Relaxed structures: Sc2IrCo

One point defect at a time was put into Sc2IrCo: Sc vacancy; H interstitial. The perfect cell has 32 atoms. Its lattice was held, and the atoms relaxed.

Sc2IrCo (P4/mmm), spin-polarized, relaxed in r2SCAN+rVV10:
{"group": "P4/mmm", "cell": {"a": 4.506, "c": 3.152}, "sites": [["Co", "1a", 0, 0, 0], ["Ir", "1c", 0.5, 0.5, 0], ["Sc", "2e", 0, 0.5, 0.5]]}

A neutral Sc vacancy in Sc2IrCo (P4/mmm), 32-atom cell, spin-polarized, relaxed in r2SCAN:
{"group": "Immm", "cell": {"a": 9.045, "b": 9.045, "c": 12.648}, "sites": [["Co", "8l", 0, 0.2458, 0.1269], ["Co", "8l", 0, 0.2536, 0.3759], ["Ir", "8m", 0.2476, 0, 0.3752], ["Ir", "8m", 0.2489, 0.5, 0.3752], ["Sc", "2a", 0, 0, 0], ["Sc", "2b", 0, 0.5, 0.5], ["Sc", "2c", 0, 0, 0.5], ["Sc", "4i", 0, 0, 0.2509], ["Sc", "4j", 0, 0.5, 0.2416], ["Sc", "8k", 0.25, 0.25, 0.25], ["Sc", "8n", 0.242, 0.2549, 0]]}

A neutral Sc vacancy in Sc2IrCo (P4/mmm), 32-atom cell, spin-polarized, relaxed in PBEsol:
{"group": "Immm", "cell": {"a": 8.9, "b": 8.9, "c": 12.535}, "sites": [["Co", "8m", 0.2457, 0, 0.3723], ["Co", "8m", 0.2474, 0.5, 0.3761], ["Ir", "8l", 0, 0.2492, 0.1245], ["Ir", "8l", 0, 0.2513, 0.3753], ["Sc", "2a", 0, 0, 0], ["Sc", "2b", 0, 0.5, 0.5], ["Sc", "2c", 0, 0, 0.5], ["Sc", "4i", 0, 0, 0.2491], ["Sc", "4j", 0, 0.5, 0.2418], ["Sc", "8k", 0.25, 0.25, 0.25], ["Sc", "8n", 0.2444, 0.2601, 0]]}

A neutral H interstitial in Sc2IrCo (P4/mmm), 32-atom cell, spin-polarized, relaxed in r2SCAN:
{"group": "I4/mmm", "cell": {"a": 9.045, "c": 12.648}, "sites": [["Co", "4e", 0, 0, 0.1262], ["Co", "4e", 0, 0, 0.3685], ["Co", "8g", 0, 0.5, 0.1245], ["H", "2b", 0, 0, 0.5], ["Ir", "16m", 0.2495, 0.2495, 0.375], ["Sc", "8i", 0, 0.2489, 0], ["Sc", "8j", 0, 0.2526, 0.5], ["Sc", "16n", 0, 0.2506, 0.2493]]}

A neutral H interstitial in Sc2IrCo (P4/mmm), 32-atom cell, spin-polarized, relaxed in PBEsol:
{"group": "I4/mmm", "cell": {"a": 8.9, "c": 12.535}, "sites": [["Co", "4e", 0, 0, 0.1258], ["Co", "4e", 0, 0, 0.3683], ["Co", "8g", 0, 0.5, 0.1245], ["H", "2b", 0, 0, 0.5], ["Ir", "16m", 0.2496, 0.2496, 0.3749], ["Sc", "8i", 0, 0.2492, 0], ["Sc", "8j", 0, 0.253, 0.5], ["Sc", "16n", 0, 0.2509, 0.2492]]}

A neutral H interstitial in Sc2IrCo (P4/mmm), 32-atom cell, spin-polarized, relaxed in r2SCAN+rVV10:
{"group": "I4/mmm", "cell": {"a": 9.012, "c": 12.607}, "sites": [["Co", "4e", 0, 0, 0.1261], ["Co", "4e", 0, 0, 0.3683], ["Co", "8g", 0, 0.5, 0.1245], ["H", "2b", 0, 0, 0.5], ["Ir", "16m", 0.2495, 0.2495, 0.375], ["Sc", "8i", 0, 0.2489, 0], ["Sc", "8j", 0, 0.2526, 0.5], ["Sc", "16n", 0, 0.2507, 0.2493]]}
